Relaxed structures: Co2Pd2Mn

Biaxial strain was applied to Co2Pd2Mn in the (0001) plane. Positive strain is tensile. The atoms and the rest of the lattice relaxed, so that the only stress is the imposed one.

Co2Pd2Mn (R3m), -2.4% biaxial strain in the (0001) plane, spin-polarized, relaxed in PBEsol (VASP):
{"group": "R3m", "cell": {"a": 2.604, "c": 31.704}, "sites": [["Co", "3a", 0, 0, 0.4018], ["Co", "3a", 0, 0, 0.7943], ["Mn", "3a", 0, 0, 0.0049], ["Pd", "3a", 0, 0, 0.1951], ["Pd", "3a", 0, 0, 0.6038]]}

Co2Pd2Mn (R3m), -1.2% biaxial strain in the (0001) plane, spin-polarized, relaxed in PBEsol (VASP):
{"group": "R3m", "cell": {"a": 2.636, "c": 31.435}, "sites": [["Co", "3a", 0, 0, 0.4017], ["Co", "3a", 0, 0, 0.7943], ["Mn", "3a", 0, 0, 0.0053], ["Pd", "3a", 0, 0, 0.195], ["Pd", "3a", 0, 0, 0.6038]]}

Co2Pd2Mn (R3m), +1.2% biaxial strain in the (0001) plane, spin-polarized, relaxed in PBEsol (VASP):
{"group": "R3m", "cell": {"a": 2.7, "c": 30.897}, "sites": [["Co", "3a", 0, 0, 0.2058], ["Co", "3a", 0, 0, 0.5982], ["Mn", "3a", 0, 0, 0.9945], ["Pd", "3a", 0, 0, 0.3963], ["Pd", "3a", 0, 0, 0.8052]]}

Co2Pd2Mn (R3m), +2.4% biaxial strain in the (0001) plane, spin-polarized, relaxed in PBEsol (VASP):
{"group": "R3m", "cell": {"a": 2.732, "c": 30.636}, "sites": [["Co", "3a", 0, 0, 0.4019], ["Co", "3a", 0, 0, 0.7942], ["Mn", "3a", 0, 0, 0.0055], ["Pd", "3a", 0, 0, 0.1948], ["Pd", "3a", 0, 0, 0.6037]]}

Co2Pd2Mn (R3m), +2.4% biaxial strain in the (0001) plane, other dimensions held, spin-polarized, relaxed in PBEsol (VASP):
{"group": "R3m", "cell": {"a": 2.732, "c": 31.162}, "sites": [["Co", "3a", 0, 0, 0.4019], ["Co", "3a", 0, 0, 0.7942], ["Mn", "3a", 0, 0, 0.0054], ["Pd", "3a", 0, 0, 0.1947], ["Pd", "3a", 0, 0, 0.6038]]}
